Relaxed structures: Sr2AlGeP

Films of Sr2AlGeP with (010) faces were cut to different thicknesses. Each has the bulk's composition, and bare surfaces. Indices refer to the conventional cell of the ordered crystal (P21/m). The in-plane lattice was held at the bulk's, and all atoms relaxed.

Sr2AlGeP (P21/m), relaxed in HSE06:
{"group": "P2_1/m", "cell": {"a": 7.561, "b": 4.257, "c": 9.338, "beta": 107.15}, "sites": [["Al", "2e", 0.4919, 0.25, 0.2689], ["Ge", "2e", 0.32, 0.25, 0.6963], ["P", "2e", 0.1774, 0.25, 0.1762], ["Sr", "2e", 0.1769, 0.75, 0.3993], ["Sr", "2e", 0.2278, 0.75, 0.963]]}

The (010) surface of Sr2AlGeP (P21/m), 4.2 Å film, relaxed in HSE06:
10
Lattice="9.3392 -0.0278 0 -2.2056 7.2303 0 0 0 15.1184" pbc="T T F"
Sr 2.68 7.066 5.935
P 2.138 0.413 6.884
Al 2.978 2.526 7.102
Ge 5.523 2.738 7.202
Sr 7.483 5.323 7.483
Sr -0.349 1.88 7.635
Ge 1.61 4.464 7.917
Al 4.155 4.677 8.016
P 4.996 6.789 8.234
Sr 4.453 0.137 9.184

The (010) surface of Sr2AlGeP (P21/m), 4.2 Å film, relaxed in PBEsol:
10
Lattice="9.1167 0.001 0 -2.131 7.1618 0 0 0 15.1184" pbc="T T F"
Sr 2.703 6.979 5.962
P 2.091 0.407 6.824
Al 2.91 2.537 7.033
Ge 5.449 2.716 7.188
Sr 7.345 5.296 7.486
Sr -0.36 1.867 7.633
Ge 1.537 4.447 7.931
Al 4.076 4.626 8.085
P 4.895 6.756 8.294
Sr 4.283 0.184 9.156

The (010) surface of Sr2AlGeP (P21/m), 4.2 Å film, relaxed in r2SCAN:
10
Lattice="9.3706 -0.0404 0 -2.2228 7.2224 0 0 0 15.1184" pbc="T T F"
Sr 2.681 7.045 5.937
P 2.139 0.413 6.864
Al 2.985 2.523 7.096
Ge 5.529 2.731 7.187
Sr 7.504 5.3 7.498
Sr -0.356 1.882 7.62
Ge 1.618 4.451 7.931
Al 4.163 4.659 8.022
P 5.009 6.769 8.254
Sr 4.467 0.138 9.181

The (010) surface of Sr2AlGeP (P21/m), 8.5 Å film, relaxed in HSE06:
20
Lattice="9.3392 -0.0278 0 -2.2056 7.2303 0 0 0 19.3553" pbc="T T F"
Sr 3.378 6.435 6.53
Sr 7.81 4.875 6.561
P 0.418 7.192 6.566
Al 3.611 1.987 7.09
Ge 6.044 2.373 7.096
Sr 0.387 1.42 7.969
Ge 2.303 3.879 8.085
P 5.934 6.161 8.41
Al 4.909 4.054 8.773
Sr 0.667 6.131 9.437
Sr 6.466 1.072 9.919
Al 2.225 3.149 10.582
P 1.2 1.042 10.946
Ge 4.831 3.324 11.27
Sr 6.747 5.783 11.386
Ge 1.089 4.829 12.26
Al 3.523 5.216 12.265
P 6.715 0.011 12.789
Sr 3.756 0.768 12.825
Sr -0.677 2.327 12.795

The (010) surface of Sr2AlGeP (P21/m), 8.5 Å film, relaxed in PBEsol:
20
Lattice="9.1167 0.001 0 -2.131 7.1618 0 0 0 19.3553" pbc="T T F"
P 0.464 7.157 6.544
Sr -1.356 4.834 6.564
Sr 3.394 6.384 6.556
Al 3.593 2 7.114
Ge 6.034 2.329 7.143
Sr 0.351 1.446 7.929
Ge 2.254 3.897 8.082
P 5.933 6.092 8.445
Al 4.867 4.01 8.795
Sr 0.613 6.14 9.41
Sr 6.373 1.023 9.945
Al 2.119 3.153 10.56
P 1.053 1.071 10.91
Ge 4.731 3.266 11.273
Sr 6.634 5.716 11.426
Ge 0.952 4.834 12.213
Al 3.393 5.163 12.242
P 6.521 0.005 12.811
Sr 3.592 0.779 12.799
Sr 8.342 2.329 12.792

The (010) surface of Sr2AlGeP (P21/m), 8.5 Å film, relaxed in r2SCAN:
20
Lattice="9.3706 -0.0404 0 -2.2228 7.2224 0 0 0 19.3553" pbc="T T F"
Sr 3.367 6.418 6.516
Sr 7.814 4.855 6.552
P 0.396 7.194 6.558
Al 3.625 1.986 7.095
Ge 6.057 2.347 7.111
Sr 0.381 1.431 7.974
Ge 2.316 3.874 8.096
P 5.94 6.143 8.405
Al 4.913 4.037 8.765
Sr 0.659 6.127 9.427
Sr 6.488 1.055 9.929
Al 2.235 3.145 10.591
P 1.208 1.039 10.95
Ge 4.831 3.308 11.259
Sr 6.767 5.751 11.382
Ge 1.09 4.835 12.244
Al 3.523 5.196 12.26
P 6.752 -0.012 12.797
Sr 3.78 0.764 12.839
Sr -0.666 2.327 12.804

The (010) surface of Sr2AlGeP (P21/m), 12.7 Å film, relaxed in HSE06:
30
Lattice="9.3392 -0.0278 0 -2.2056 7.2303 0 0 0 23.5922" pbc="T T F"
P 1.731 0.96 6.404
Ge 5.453 2.369 6.548
Sr 3.717 6.198 6.507
Sr -1.158 5.401 6.608
Al 2.895 2.883 6.735
Sr 8.808 1.623 8.271
Ge 1.659 4.648 8.343
P 5.921 5.937 8.475
Al 5.614 3.616 8.658
Sr 3.52 0.755 8.899
Al 1.568 3.439 10.552
P 1.216 1.179 10.688
Sr 3.928 5.856 10.716
Sr -1.415 5.466 10.8
Ge 5.751 2.399 10.905
Ge 1.383 4.804 12.687
Sr 8.549 1.736 12.792
Sr 3.206 1.346 12.876
P 5.917 6.023 12.905
Al 5.565 3.763 13.041
Sr 3.613 6.447 14.693
Al 1.519 3.587 14.934
P 1.213 1.265 15.117
Ge 5.475 2.554 15.249
Sr -1.674 5.58 15.322
Al 4.238 4.319 16.857
Sr 8.291 1.802 16.984
Ge 1.681 4.834 17.044
Sr 3.416 1.005 17.085
P 5.402 6.242 17.188

The (010) surface of Sr2AlGeP (P21/m), 12.7 Å film, relaxed in PBEsol:
30
Lattice="9.1167 0.001 0 -2.131 7.1618 0 0 0 23.5922" pbc="T T F"
P 1.781 0.917 6.46
Sr 3.543 6.225 6.519
Ge 5.421 2.389 6.558
Sr -1.142 5.329 6.641
Al 2.874 2.905 6.773
Sr 8.584 1.668 8.279
Ge 1.613 4.622 8.386
P 5.755 5.964 8.473
Al 5.457 3.642 8.661
Sr 3.463 0.789 8.951
Al 1.588 3.384 10.575
P 1.157 1.135 10.705
Sr 3.838 5.838 10.722
Sr -1.339 5.381 10.769
Ge 5.602 2.413 10.893
Ge 1.384 4.749 12.699
Sr 8.325 1.782 12.824
Sr 3.148 1.325 12.87
P 5.829 6.027 12.887
Al 5.398 3.779 13.017
Sr 3.523 6.374 14.641
Al 1.529 3.521 14.931
P 1.231 1.199 15.119
Ge 5.373 2.54 15.206
Sr -1.599 5.495 15.314
Al 4.112 4.258 16.819
Sr 8.128 1.834 16.951
Ge 1.565 4.773 17.034
Sr 3.443 0.938 17.073
P 5.205 6.246 17.132

The (010) surface of Sr2AlGeP (P21/m), 12.7 Å film, relaxed in r2SCAN:
30
Lattice="9.3706 -0.0404 0 -2.2228 7.2224 0 0 0 23.5922" pbc="T T F"
P 1.743 0.954 6.407
Sr 3.714 6.185 6.511
Ge 5.456 2.328 6.582
Sr -1.152 5.377 6.608
Al 2.898 2.884 6.735
Sr 8.835 1.603 8.271
Ge 1.651 4.65 8.348
P 5.942 5.911 8.471
Al 5.679 3.587 8.668
Sr 3.541 0.755 8.911
Al 1.529 3.449 10.552
P 1.222 1.184 10.688
Sr 3.934 5.819 10.71
Sr -1.424 5.465 10.803
Ge 5.793 2.369 10.909
Ge 1.355 4.813 12.683
Sr 8.571 1.717 12.789
Sr 3.214 1.363 12.882
P 5.926 5.998 12.904
Al 5.619 3.733 13.04
Sr 3.606 6.427 14.681
Al 1.468 3.595 14.925
P 1.206 1.271 15.121
Ge 5.496 2.532 15.244
Sr -1.688 5.579 15.322
Al 4.25 4.298 16.857
Sr 8.3 1.805 16.984
Ge 1.691 4.854 17.01
Sr 3.434 0.997 17.082
P 5.405 6.228 17.185

The (010) surface of Sr2AlGeP (P21/m), 16.9 Å film, relaxed in HSE06:
40
Lattice="9.3392 -0.0278 0 -2.2056 7.2303 0 0 0 27.8291" pbc="T T F"
P 1.621 0.986 6.416
Ge 5.329 2.408 6.481
Sr 3.696 6.172 6.51
Sr -1.204 5.413 6.593
Al 2.783 2.909 6.733
Sr 8.765 1.633 8.347
Ge 1.596 4.665 8.394
P 5.887 5.944 8.477
Al 5.567 3.621 8.601
Sr 3.487 0.777 8.863
Al 1.559 3.437 10.611
P 1.241 1.178 10.732
Sr -1.415 5.462 10.736
Sr 3.907 5.851 10.736
Ge 5.791 2.344 10.798
Ge 1.359 4.881 12.718
Sr 8.479 1.616 12.797
Sr 3.346 1.248 12.866
P 5.91 5.918 12.891
Al 5.712 3.646 12.957
P 1.223 1.285 14.938
Al 1.422 3.557 14.872
Sr -1.346 5.586 15.032
Sr 3.788 5.954 14.963
Ge 5.774 2.322 15.111
Ge 1.343 4.858 17.032
Sr 3.226 1.352 17.093
Sr 8.548 1.74 17.094
P 5.893 6.025 17.097
Al 5.575 3.765 17.218
Sr 3.646 6.426 18.966
Al 1.567 3.581 19.228
P 1.247 1.259 19.352
Ge 5.538 2.538 19.435
Sr -1.631 5.57 19.482
Al 4.351 4.293 21.096
Sr 8.337 1.789 21.236
Sr 3.438 1.03 21.319
Ge 1.804 4.795 21.348
P 5.513 6.217 21.413

The (010) surface of Sr2AlGeP (P21/m), 16.9 Å film, relaxed in PBEsol:
40
Lattice="9.1167 0.001 0 -2.131 7.1618 0 0 0 27.8291" pbc="T T F"
P 1.696 0.929 6.484
Ge 5.325 2.401 6.517
Sr 3.517 6.203 6.532
Sr -1.18 5.331 6.642
Al 2.786 2.919 6.782
Sr 8.549 1.67 8.35
Ge 1.564 4.626 8.44
P 5.72 5.966 8.481
Al 5.416 3.642 8.622
Sr 3.437 0.798 8.935
Al 1.573 3.379 10.641
Sr -1.354 5.377 10.726
P 1.184 1.129 10.754
Ge 5.626 2.368 10.814
Sr 3.815 5.815 10.752
Ge 1.354 4.832 12.732
Sr 8.253 1.67 12.814
Sr 3.277 1.227 12.876
P 5.799 5.936 12.889
Al 5.527 3.67 12.963
P 1.187 1.227 14.94
Al 1.459 3.493 14.866
Sr -1.267 5.493 15.016
Sr 3.709 5.936 14.953
Ge 5.632 2.331 15.098
Ge 1.36 4.794 17.015
Sr 3.171 1.348 17.078
Sr 8.34 1.785 17.103
P 5.802 6.034 17.075
Al 5.413 3.784 17.188
Sr 3.549 6.365 18.894
Al 1.57 3.521 19.207
P 1.265 1.197 19.348
Ge 5.422 2.537 19.389
Sr -1.563 5.493 19.479
Al 4.199 4.244 21.047
Sr 8.165 1.832 21.187
Sr 3.468 0.959 21.297
Ge 1.661 4.762 21.312
P 5.29 6.234 21.345

The (010) surface of Sr2AlGeP (P21/m), 16.9 Å film, relaxed in r2SCAN:
40
Lattice="9.3706 -0.0404 0 -2.2228 7.2224 0 0 0 27.8291" pbc="T T F"
P 1.641 0.981 6.416
Ge 5.342 2.365 6.514
Sr 3.694 6.169 6.514
Sr -1.192 5.391 6.591
Al 2.793 2.913 6.73
Sr 8.799 1.617 8.344
Ge 1.595 4.666 8.399
P 5.913 5.92 8.47
Al 5.634 3.594 8.607
Sr 3.511 0.778 8.875
Al 1.532 3.446 10.614
P 1.249 1.182 10.732
Sr -1.42 5.457 10.739
Sr 3.919 5.817 10.728
Ge 5.834 2.319 10.802
Ge 1.343 4.889 12.717
Sr 8.506 1.598 12.795
Sr 3.361 1.252 12.869
P 5.92 5.892 12.892
Al 5.755 3.618 12.96
P 1.227 1.291 14.937
Al 1.393 3.564 14.869
Sr -1.358 5.584 15.034
Sr 3.786 5.93 14.96
Ge 5.805 2.293 15.112
Ge 1.314 4.864 17.027
Sr 3.229 1.365 17.101
Sr 8.568 1.725 17.09
P 5.898 6 17.097
Al 5.616 3.736 17.215
Sr 3.637 6.404 18.954
Al 1.514 3.588 19.222
P 1.235 1.262 19.359
Ge 5.553 2.516 19.43
Sr -1.651 5.565 19.485
Al 4.355 4.27 21.099
Sr 8.339 1.791 21.238
Sr 3.454 1.013 21.315
Ge 1.806 4.817 21.315
P 5.506 6.201 21.413
